Relaxed structures: Ga6P5As

One point defect at a time was put into Ga6P5As: P vacancy (site 2 of 5); P vacancy (site 3 of 5). The perfect cell has 36 atoms. Its lattice was held, and the atoms relaxed.

A neutral P vacancy (site 2 of 5) in Ga6P5As (P3m1), 36-atom cell, spin-polarized, relaxed in PBEsol (VASP):
{"group": "P31m", "cell": {"a": 6.703, "c": 18.956}, "sites": [["As", "3c", 0, 0.314, 0.7019], ["Ga", "1a", 0, 0, 0.1692], ["Ga", "1a", 0, 0, 0.6285], ["Ga", "2b", "1/3", "2/3", 0.1688], ["Ga", "2b", "1/3", "2/3", 0.6647], ["Ga", "3c", 0, 0.3262, 0.8327], ["Ga", "3c", 0, 0.3344, 0.3371], ["Ga", "3c", 0, 0.6656, 0.0008], ["Ga", "3c", 0, 0.6827, 0.5061], ["P", "1a", 0, 0, 0.0429], ["P", "2b", "1/3", "2/3", 0.0434], ["P", "2b", "1/3", "2/3", 0.5415], ["P", "3c", 0, 0.3345, 0.2113], ["P", "3c", 0, 0.6627, 0.875], ["P", "3c", 0, 0.6716, 0.3799]]}

A neutral P vacancy (site 3 of 5) in Ga6P5As (P3m1), 36-atom cell, spin-polarized, relaxed in PBEsol (VASP):
{"group": "P31m", "cell": {"a": 6.703, "c": 18.956}, "sites": [["As", "3c", 0, 0.6701, 0.7141], ["Ga", "1a", 0, 0, 0.4988], ["Ga", "1a", 0, 0, 0.9855], ["Ga", "2b", "1/3", "2/3", 0.0013], ["Ga", "2b", "1/3", "2/3", 0.4984], ["Ga", "3c", 0, 0.3284, 0.1638], ["Ga", "3c", 0, 0.333, 0.6657], ["Ga", "3c", 0, 0.666, 0.3311], ["Ga", "3c", 0, 0.6922, 0.8449], ["P", "1a", 0, 0, 0.3729], ["P", "2b", "1/3", "2/3", 0.3731], ["P", "2b", "1/3", "2/3", 0.8781], ["P", "3c", 0, 0.3268, 0.0384], ["P", "3c", 0, 0.3345, 0.5405], ["P", "3c", 0, 0.664, 0.2057]]}
